Tetragonal Ba4PbO5 from first principles

This crystal was derived from Ba4SrO5 (I4/m) by replacing Sr by Pb.

How was it computed?
We optimised the atoms and lattice with plane-wave HSE06 in our DFT code, keeping the symmetry. For comparison we relaxed it with r2SCAN (our DFT code) and the machine-learned potential MACE-MPA-0.

Computing times, on virtual CPUs of a shared AMD EPYC server
Method | k-points | One run
HSE06 (our DFT code) | 6×6×6 | 44 s on 6 CPUs
HSE06 (VASP) | 3×3×3 | not given
r2SCAN (our DFT code) | 6×6×6 | 48 s on 1 CPU
SCAN+rVV10 (VASP) | 6×6×6 | not given
rSCAN (VASP) | 6×6×6 | not given
B3LYP+SOC (our DFT code) | 3×3×3 | 2.7 min on 2 CPUs
MACE-MPA-0 | n/a | under 1 s on 1 CPU
One run is the wall time to compute the 10-atom cell from scratch, at fixed geometry with those k-points, plus any analysis of its bands, orbitals and charges, which differs between methods. Semilocal runs correct the energies, forces and stresses of HSE06 (VASP) for a coarse k-mesh, and a single run's time leaves them out.

A machine-learned potential finds that this structure, once disturbed, distorts and gains at least 30 meV per atom. Spin-orbit coupling is left out of the properties listed below, though the crystal holds Pb.

Where are the atoms?
data_Ba4PbO5
_symmetry_space_group_name_H-M 'I4/m'
_symmetry_Int_Tables_number 87
_cell_length_a 8.636
_cell_length_b 8.636
_cell_length_c 5.471
_cell_angle_alpha 90
_cell_angle_beta 90
_cell_angle_gamma 90
loop_
_atom_site_label
_atom_site_fract_x
_atom_site_fract_y
_atom_site_fract_z
O1 0 0 0.5
O2 0.2946 0.0974 0
Pb1 0 0 0
Ba1 0.203 0.3969 0

Ba has 6 O at 2.70 to 2.82 Å; Pb has 6 O at 2.68 to 2.74 Å.

What does the calculation predict?
Band gap (eV): HSE06 gives 3.07, r2SCAN gives 2.50
Formation energy (eV/atom): HSE06 gives −2.219, r2SCAN gives −2.431, MACE-MPA-0 gives −2.304
Volume per atom (Å³): HSE06 gives 20.40, r2SCAN gives 20.52, MACE-MPA-0 gives 21.17
Bulk modulus (GPa): MACE-MPA-0 gives 69
Shear modulus (GPa): MACE-MPA-0 gives 34
Debye temperature from elasticity (K): MACE-MPA-0 gives 274

In HSE06 the gap is indirect.

What is known of its stability?
At 0 K, PBEsol in our DFT code finds it unstable, with imaginary vibration at the zone centre (down to 218i cm⁻¹).